Crystal record: Hf2SnS3Se3 (R3)

Hf2SnS3Se3 was modelled from Zr2TiS3Se3 (R3; itself made from ZrSSe by substitution) by replacing Zr by Hf, then replacing Ti by Sn.

Our DFT code relaxed the cell in r2SCAN+rVV10, with our DFT code's soft PAW datasets, plane waves to 500 eV, Gaussian smearing of 0.1 eV. That geometry also served for the hybrid HSE06 (our DFT code). A copy was also relaxed with rVV10 (our DFT code).

Computing times, on virtual CPUs of a shared AMD EPYC server
Method | k-points | One run
r2SCAN+rVV10 (our DFT code) | 6×6×6 | 2 min on 1 CPU
r2SCAN+rVV10 (VASP) | 6×6×6 | not given
rVV10 (our DFT code) | 6×6×6 | 84 s on 1 CPU
TPSS (VASP) | 6×6×6 | not given
HSE06 (our DFT code) | 6×6×6 | 2.9 min on 8 CPUs
DD-PBE0+SOC (our DFT code) | 4×4×4 | 3.2 min on 8 CPUs
One run is the wall time to compute the 9-atom cell from scratch, at fixed geometry with those k-points, plus any analysis of its bands, orbitals and charges, which differs between methods. One run of DD-PBE0+SOC (our DFT code) leaves out the run for its permittivity.

The formation energy's elemental references include the S8 molecule.

Property | Method and value
Band gap (eV) | r2SCAN+rVV10 gives 0.59, HSE06 gives 0.98, rVV10 gives 0.19
Formation energy (eV/atom) | r2SCAN+rVV10 gives −1.260, rVV10 gives −1.076
Volume per atom (Å³) | r2SCAN+rVV10 gives 24.45, rVV10 gives 25.05
Harmonic-mean electron mass (m_e) | r2SCAN+rVV10 gives 0.555, HSE06 gives 0.528
Harmonic-mean hole mass (m_e) | r2SCAN+rVV10 gives 0.35, HSE06 gives 0.34
Highest TO phonon at Γ (cm⁻¹) | r2SCAN+rVV10 gives 315, rVV10 gives 299

In r2SCAN+rVV10 the gap is indirect; the valence edge is mainly Se p; the conduction edge is mainly Hf d and Sn s. Local-orbital LDA in the program SIESTA disagrees on the volume per atom, giving 22.51 Å³.

At 0 K, r2SCAN+rVV10 finds no imaginary vibration at the zone centre.

Trigonal, R3 (No. 146, hexagonal axes), with a = 6.442 Å, c = 18.373 Å
S 9b (0.0050, 0.3380, 0.2533)
Sn 3a (0, 0, 0.6734)
Se 9b (0.3197, 0.3330, 0.0838)
Hf 3a (0, 0, 0.9910), 3a (0, 0, 0.3246)